Relaxed structures: Na3LiO4

In Na3LiO4, every O atom was replaced by S or Se. Each began in the structure of Na3LiO4, and the atoms and the lattice relaxed within its symmetry.

Na3LiO4 (Amm2), relaxed in vdW-DF3-opt2 (Quantum ESPRESSO):
{"group": "Amm2", "cell": {"a": 4.055, "b": 7.767, "c": 7.082}, "sites": [["Li", "2b", 0.5, 0, 0.7331], ["Na", "2b", 0.5, 0, 0.281], ["Na", "4d", 0, 0.2199, 0.9946], ["O", "2a", 0, 0, 0.4097], ["O", "2a", 0, 0, 0.6297], ["O", "4e", 0.5, 0.0994, 0.9786]]}

Na3LiO4 (Amm2), relaxed in r2SCAN+D4 (VASP) (doubtful: it relaxed to a cell whose proportions differ from the given one's by over 8%):
{"group": "Amm2", "cell": {"a": 4.101, "b": 7.49, "c": 6.831}, "sites": [["Li", "2b", 0.5, 0, 0.7286], ["Na", "2b", 0.5, 0, 0.2877], ["Na", "4d", 0, 0.2139, 0.995], ["O", "2a", 0, 0, 0.4046], ["O", "2a", 0, 0, 0.6306], ["O", "4e", 0.5, 0.1023, 0.9792]]}

Na3LiO4 (Amm2), relaxed in HSE12s (VASP):
{"group": "Amm2", "cell": {"a": 3.937, "b": 7.812, "c": 7.116}, "sites": [["Li", "2b", 0.5, 0, 0.7354], ["Na", "2b", 0.5, 0, 0.277], ["Na", "4d", 0, 0.224, 0.9942], ["O", "2a", 0, 0, 0.416], ["O", "2a", 0, 0, 0.6256], ["O", "4e", 0.5, 0.0948, 0.9787]]}

Na3LiS4 (Amm2), unstable to distortion according to a learned potential, relaxed in PBEsol (VASP):
{"group": "Amm2", "cell": {"a": 5.005, "b": 9.222, "c": 8.541}, "sites": [["Li", "2b", 0.5, 0, 0.7257], ["Na", "2b", 0.5, 0, 0.2777], ["Na", "4d", 0, 0.2212, 0.0066], ["S", "2a", 0, 0, 0.3877], ["S", "2a", 0, 0, 0.6382], ["S", "4e", 0.5, 0.1153, 0.9788]]}

Na3LiS4 (Amm2), unstable to distortion according to a learned potential, relaxed in r2SCAN (VASP):
{"group": "Amm2", "cell": {"a": 5.008, "b": 9.246, "c": 8.615}, "sites": [["Li", "2b", 0.5, 0, 0.7296], ["Na", "2b", 0.5, 0, 0.2772], ["Na", "4d", 0, 0.2233, 0.0024], ["S", "2a", 0, 0, 0.3882], ["S", "2a", 0, 0, 0.6363], ["S", "4e", 0.5, 0.115, 0.982]]}

Na3LiS4 (Amm2), unstable to distortion according to a learned potential, relaxed in vdW-DF3-opt2 (Quantum ESPRESSO):
{"group": "Amm2", "cell": {"a": 5.037, "b": 9.146, "c": 8.505}, "sites": [["Li", "2b", 0.5, 0, 0.723], ["Na", "2b", 0.5, 0, 0.2775], ["Na", "4d", 0, 0.2191, 0.0141], ["S", "2a", 0, 0, 0.3812], ["S", "2a", 0, 0, 0.6364], ["S", "4e", 0.5, 0.118, 0.9768]]}

Na3LiSe4 (Amm2), unstable to distortion according to a learned potential, relaxed in PBEsol (VASP) (doubtful: two programs disagree under PBEsol):
{"group": "Amm2", "cell": {"a": 5.303, "b": 9.472, "c": 8.756}, "sites": [["Li", "2b", 0.5, 0, 0.7152], ["Na", "2b", 0.5, 0, 0.2717], ["Na", "4d", 0, 0.2162, 0.0355], ["Se", "2a", 0, 0, 0.3632], ["Se", "2a", 0, 0, 0.6403], ["Se", "4e", 0.5, 0.1279, 0.9693]]}

Na3LiSe4 (Amm2), unstable to distortion according to a learned potential, relaxed in r2SCAN (VASP) (doubtful: two programs disagree under PBEsol):
{"group": "Amm2", "cell": {"a": 5.307, "b": 9.541, "c": 8.906}, "sites": [["Li", "2b", 0.5, 0, 0.7215], ["Na", "2b", 0.5, 0, 0.2714], ["Na", "4d", 0, 0.2206, 0.0243], ["Se", "2a", 0, 0, 0.3685], ["Se", "2a", 0, 0, 0.6407], ["Se", "4e", 0.5, 0.1267, 0.9746]]}

Na3LiSe4 (Amm2), unstable to distortion according to a learned potential, relaxed in vdW-DF3-opt2 (Quantum ESPRESSO):
{"group": "Amm2", "cell": {"a": 5.273, "b": 9.515, "c": 8.731}, "sites": [["Li", "2b", 0.5, 0, 0.7071], ["Na", "2b", 0.5, 0, 0.2655], ["Na", "4d", 0, 0.2095, 0.0641], ["Se", "2a", 0, 0, 0.3482], ["Se", "2a", 0, 0, 0.6277], ["Se", "4e", 0.5, 0.1292, 0.9616]]}

Na3LiSe4 (Amm2), unstable to distortion according to a learned potential, relaxed in HSE12s (VASP):
{"group": "Amm2", "cell": {"a": 5.22, "b": 9.848, "c": 9.175}, "sites": [["Li", "2b", 0.5, 0, 0.7313], ["Na", "2b", 0.5, 0, 0.2696], ["Na", "4d", 0, 0.2283, 0.0086], ["Se", "2a", 0, 0, 0.3816], ["Se", "2a", 0, 0, 0.6423], ["Se", "4e", 0.5, 0.1209, 0.979]]}
